Hf3GaN (Cmcm)

The starting structure is a calculated one, made by putting other elements into a structure from the Materials Project or the Crystallography Open Database and relaxing it with the learned potential PET-OMat.

Structure relaxed by r2SCAN in our DFT code. Also run on that structure: the hybrid HSE06 (our DFT code). Relaxed separately: PBEsol (our DFT code) and the machine-learned potential PET-OMAD-S.

Computing times, on virtual CPUs of a shared AMD EPYC server
Method | k-points | One run
r2SCAN (our DFT code) | 11×11×4 | 1.9 min on 2 CPUs
r2SCAN (VASP) | 11×11×4 | not given
PBEsol (our DFT code) | 11×11×4 | 86 s on 2 CPUs
HSE06 (our DFT code) | 10×10×4 | 62 s on 16 CPUs
HISS (our DFT code) | 10×10×4 | 64 s on 16 CPUs
PET-OMAD-S | n/a | under 1 s on 1 CPU
One run is the wall time to compute the 10-atom cell from scratch, at fixed geometry with those k-points, plus any analysis of its bands, orbitals and charges, which differs between methods.

HSE06 tends to make a metal's bands too wide and its moments too large, so a GGA is often nearer to measurement. The density of states is a broadened average over interpolated bands, and can be 20% or more from the value at the Fermi level itself.

data_Hf3GaN
_symmetry_space_group_name_H-M 'Cmcm'
_symmetry_Int_Tables_number 63
_cell_length_a 3.341
_cell_length_b 11.23
_cell_length_c 8.703
_cell_angle_alpha 90
_cell_angle_beta 90
_cell_angle_gamma 90
loop_
_atom_site_label
_atom_site_fract_x
_atom_site_fract_y
_atom_site_fract_z
N1 0 0 0
Ga1 0 0.2535 0.25
Hf1 0 0.0497 0.75
Hf2 0 0.6286 0.0476

Property | Method and value
Formation energy (eV/atom) | r2SCAN gives −1.131, PBEsol gives −1.112, PET-OMAD-S gives −1.124
Volume per atom (Å³) | r2SCAN gives 16.33, PBEsol gives 16.04, PET-OMAD-S gives 16.06
Bulk modulus (GPa) | PBEsol gives 170, PET-OMAD-S gives 146
Density of states at E_F (states/eV per atom) | r2SCAN gives 0.46, HSE06 gives 0.38, PBEsol gives 0.47
Shear modulus (GPa) | PBEsol gives 103, PET-OMAD-S gives 83
Debye temperature from elasticity (K) | PBEsol gives 372, PET-OMAD-S gives 335

It has no band gap in r2SCAN, and the states at the Fermi level are mainly Hf d. It has none in HSE06 or HISS either.

At 0 K, PBEsol finds no imaginary vibration at the zone centre.